Relaxed structures: TiTaSi4

One point defect at a time was put into TiTaSi4: Si vacancy (10-fold site); Ti vacancy. The perfect cell has 36 atoms. Its lattice was held, and the atoms relaxed.

A neutral Si vacancy (10-fold site) in TiTaSi4 (F222), 36-atom cell, relaxed in PBEsol:
35
Lattice="0 -8.2468 0 -7.1624 0 4.2814 -7.1624 0 -4.2814" pbc="T T T"
Si -5.953 -7.528 -2.117
Ti -8.356 -6.206 -2.141
Ti -3.586 -6.178 -2.125
Si -10.734 -4.901 -2.135
Si -5.978 -4.901 -2.147
Si -8.356 -3.347 -2.141
Si -3.614 -3.324 -2.114
Ti -10.747 -2.052 -2.134
Ti -5.965 -2.052 -2.147
Si -8.356 -0.795 -2.141
Si -3.617 -0.774 -2.079
Ta -11.937 -8.244 0
Ta -7.206 -8.225 -0.002
Ta -2.344 -8.225 0.002
Si -4.775 -7.04 0
Si -9.556 -6.906 0.004
Si -11.937 -5.459 0
Si -7.164 -5.457 -0.005
Si -2.386 -5.457 0.005
Ta -4.775 -4.21 0
Ta -9.548 -4.102 0.007
Si -11.937 -2.758 0
Si -7.055 -2.706 0.013
Si -2.495 -2.706 -0.013
Si -9.567 -1.332 0.026
Si -8.356 -7.49 2.141
Si -3.597 -7.528 2.117
Ti -5.964 -6.178 2.125
Si -8.356 -4.881 2.141
Si -5.936 -3.324 2.114
Ti -8.356 -2.08 2.141
Si -5.933 -0.774 2.079
Si -7.157 -6.906 4.278
Ta -7.164 -4.102 4.274
Si -7.145 -1.332 4.255

A neutral Ti vacancy in TiTaSi4 (F222), 36-atom cell, relaxed in PBEsol:
{"group": "C222", "cell": {"a": 8.563, "b": 14.325, "c": 8.247}, "sites": [["Si", "4i", 0, 0, 0.345], ["Si", "4j", 0, 0.5, 0.1544], ["Si", "4k", 0.25, 0.25, 0.5873], ["Si", "4k", 0.25, 0.25, 0.9116], ["Si", "8l", 0.0003, 0.333, 0.3412], ["Si", "8l", 0.002, 0.1653, 0.8419], ["Si", "8l", 0.2423, 0.0777, 0.0775], ["Si", "8l", 0.249, 0.0834, 0.4096], ["Ta", "4k", 0.25, 0.25, 0.2455], ["Ta", "8l", 0.2482, 0.4161, 0.7473], ["Ti", "2c", 0, 0.5, 0.5], ["Ti", "4g", 0, 0.3337, 0], ["Ti", "4h", 0, 0.1667, 0.5]]}
